Relaxed structures: InGa3S4

In InGa3S4, one S atom in 16 (site 2 of 4) was replaced by P, As or Te. All runs used one cell of 32 atoms, in which the atoms and the lattice relaxed.

P substituting for S (site 2 of 4) in InGa3S4 (P3m1), 1 in 16, spin-polarized, relaxed in r2SCAN+D3(BJ) (VASP):
{"group": "P3m1", "cell": {"a": 7.332, "c": 15.43}, "sites": [["Ga", "1a", 0, 0, 0.5912], ["Ga", "1c", "2/3", "1/3", 0.0766], ["Ga", "1c", "2/3", "1/3", 0.919], ["Ga", "3d", 0.1641, 0.3281, 0.9162], ["Ga", "3d", 0.167, 0.3341, 0.0754], ["Ga", "3d", 0.5001, 0.0003, 0.5918], ["In", "1a", 0, 0, 0.422], ["In", "3d", 0.5002, 0.0004, 0.4224], ["P", "1a", 0, 0, 0.8523], ["S", "1a", 0, 0, 0.1414], ["S", "1b", "1/3", "2/3", 0.3394], ["S", "1b", "1/3", "2/3", 0.6579], ["S", "3d", 0.0002, 0.5001, 0.1425], ["S", "3d", 0.0006, 0.5003, 0.8546], ["S", "3d", 0.3326, 0.1663, 0.6582], ["S", "3d", 0.3336, 0.1668, 0.339]]}

P substituting for S (site 2 of 4) in InGa3S4 (P3m1), 1 in 16, spin-polarized, relaxed in rev-vdW-DF2 (VASP):
{"group": "P3m1", "cell": {"a": 7.391, "c": 15.327}, "sites": [["Ga", "1a", 0, 0, 0.5923], ["Ga", "1c", "2/3", "1/3", 0.0788], ["Ga", "1c", "2/3", "1/3", 0.9188], ["Ga", "3d", 0.1606, 0.3212, 0.9153], ["Ga", "3d", 0.1666, 0.3332, 0.0766], ["Ga", "3d", 0.5003, 0.0006, 0.5924], ["In", "1a", 0, 0, 0.4206], ["In", "3d", 0.5001, 0.0002, 0.4207], ["P", "1a", 0, 0, 0.844], ["S", "1a", 0, 0, 0.1456], ["S", "1b", "1/3", "2/3", 0.336], ["S", "1b", "1/3", "2/3", 0.6601], ["S", "3d", 0.0008, 0.5004, 0.1458], ["S", "3d", 0.001, 0.5005, 0.8542], ["S", "3d", 0.3328, 0.1664, 0.6607], ["S", "3d", 0.3335, 0.1667, 0.3357]]}

As substituting for S (site 2 of 4) in InGa3S4 (P3m1), 1 in 16, spin-polarized, relaxed in r2SCAN+D3(BJ) (VASP):
{"group": "P3m1", "cell": {"a": 7.355, "c": 15.416}, "sites": [["As", "1a", 0, 0, 0.8438], ["Ga", "1a", 0, 0, 0.5906], ["Ga", "1c", "2/3", "1/3", 0.078], ["Ga", "1c", "2/3", "1/3", 0.9201], ["Ga", "3d", 0.1644, 0.3289, 0.9175], ["Ga", "3d", 0.1669, 0.3339, 0.0767], ["Ga", "3d", 0.5, 0.0001, 0.5911], ["In", "1a", 0, 0, 0.4211], ["In", "3d", 0.5001, 0.0001, 0.4215], ["S", "1a", 0, 0, 0.1427], ["S", "1b", "1/3", "2/3", 0.3387], ["S", "1b", "1/3", "2/3", 0.6572], ["S", "3d", 0.0003, 0.5001, 0.1436], ["S", "3d", 0.0008, 0.5004, 0.8567], ["S", "3d", 0.3329, 0.1664, 0.6571], ["S", "3d", 0.3336, 0.1668, 0.3385]]}

As substituting for S (site 2 of 4) in InGa3S4 (P3m1), 1 in 16, spin-polarized, relaxed in rev-vdW-DF2 (VASP):
{"group": "P3m1", "cell": {"a": 7.413, "c": 15.38}, "sites": [["As", "1a", 0, 0, 0.8381], ["Ga", "1a", 0, 0, 0.5907], ["Ga", "1c", "2/3", "1/3", 0.0799], ["Ga", "1c", "2/3", "1/3", 0.9203], ["Ga", "3d", 0.1624, 0.3248, 0.9169], ["Ga", "3d", 0.1667, 0.3334, 0.0777], ["Ga", "3d", 0.5, 0, 0.5913], ["In", "1a", 0, 0, 0.4197], ["In", "3d", 0, 0.5, 0.4202], ["S", "1a", 0, 0, 0.146], ["S", "1b", "1/3", "2/3", 0.336], ["S", "1b", "1/3", "2/3", 0.6591], ["S", "3d", 0.0006, 0.5003, 0.1465], ["S", "3d", 0.001, 0.5005, 0.8561], ["S", "3d", 0.3328, 0.1664, 0.6588], ["S", "3d", 0.3338, 0.1669, 0.3359]]}

Te substituting for S (site 2 of 4) in InGa3S4 (P3m1), 1 in 16, relaxed in r2SCAN+D3(BJ) (VASP):
{"group": "P3m1", "cell": {"a": 7.35, "c": 15.909}, "sites": [["Ga", "1a", 0, 0, 0.5837], ["Ga", "1c", "2/3", "1/3", 0.0806], ["Ga", "1c", "2/3", "1/3", 0.9273], ["Ga", "3d", 0.0015, 0.5007, 0.5836], ["Ga", "3d", 0.1676, 0.3352, 0.0806], ["Ga", "3d", 0.1715, 0.343, 0.9278], ["In", "1a", 0, 0, 0.4195], ["In", "3d", 0.001, 0.5005, 0.4193], ["S", "1a", 0, 0, 0.1433], ["S", "1b", "1/3", "2/3", 0.3382], ["S", "1b", "1/3", "2/3", 0.6497], ["S", "3d", 0.0005, 0.5002, 0.8626], ["S", "3d", 0.3333, 0.1667, 0.3392], ["S", "3d", 0.3346, 0.1673, 0.6479], ["S", "3d", 0.5004, 0.0008, 0.1453], ["Te", "1a", 0, 0, 0.839]]}

Te substituting for S (site 2 of 4) in InGa3S4 (P3m1), 1 in 16, relaxed in rev-vdW-DF2 (VASP):
{"group": "P3m1", "cell": {"a": 7.402, "c": 15.878}, "sites": [["Ga", "1a", 0, 0, 0.584], ["Ga", "1c", "2/3", "1/3", 0.0814], ["Ga", "1c", "2/3", "1/3", 0.9266], ["Ga", "3d", 0.0017, 0.5008, 0.5841], ["Ga", "3d", 0.1676, 0.3353, 0.0815], ["Ga", "3d", 0.1713, 0.3426, 0.9272], ["In", "1a", 0, 0, 0.4185], ["In", "3d", 0.0011, 0.5006, 0.4184], ["S", "1a", 0, 0, 0.1457], ["S", "1b", "1/3", "2/3", 0.3359], ["S", "1b", "1/3", "2/3", 0.652], ["S", "3d", 0.0007, 0.5004, 0.8606], ["S", "3d", 0.3335, 0.1667, 0.337], ["S", "3d", 0.3345, 0.1673, 0.6499], ["S", "3d", 0.5004, 0.0008, 0.1477], ["Te", "1a", 0, 0, 0.8367]]}
